Relaxed structures: ErGa2

Biaxial strain was applied to ErGa2 in the (10-10) plane. Positive strain is tensile. The atoms and the rest of the lattice relaxed, so that the only stress is the imposed one.

ErGa2 (P6/mmm), -1% biaxial strain in the (10-10) plane, spin-polarized, relaxed in PBEsol (VASP):
{"group": "Cmmm", "cell": {"a": 4.325, "b": 7.607, "c": 3.493}, "sites": [["Er", "2a", 0, 0, 0], ["Ga", "4j", 0, 0.3336, 0.5]]}

ErGa2 (P6/mmm), -0.5% biaxial strain in the (10-10) plane, spin-polarized, relaxed in PBEsol (VASP):
{"group": "Cmmm", "cell": {"a": 4.347, "b": 7.588, "c": 3.51}, "sites": [["Er", "2a", 0, 0, 0], ["Ga", "4j", 0, 0.3335, 0.5]]}

ErGa2 (P6/mmm), +0.5% biaxial strain in the (10-10) plane, spin-polarized, relaxed in PBEsol (VASP):
{"group": "Cmmm", "cell": {"a": 4.39, "b": 7.544, "c": 3.546}, "sites": [["Er", "2a", 0, 0, 0], ["Ga", "4j", 0, 0.3332, 0.5]]}

ErGa2 (P6/mmm), +1% biaxial strain in the (10-10) plane, spin-polarized, relaxed in PBEsol (VASP):
{"group": "Cmmm", "cell": {"a": 4.412, "b": 7.53, "c": 3.563}, "sites": [["Er", "2a", 0, 0, 0], ["Ga", "4j", 0, 0.333, 0.5]]}

ErGa2 (P6/mmm), +1% biaxial strain in the (10-10) plane, other dimensions held, spin-polarized, relaxed in PBEsol (VASP):
{"group": "Cmmm", "cell": {"a": 4.412, "b": 7.567, "c": 3.563}, "sites": [["Er", "2a", 0, 0, 0], ["Ga", "4j", 0, 0.3331, 0.5]]}
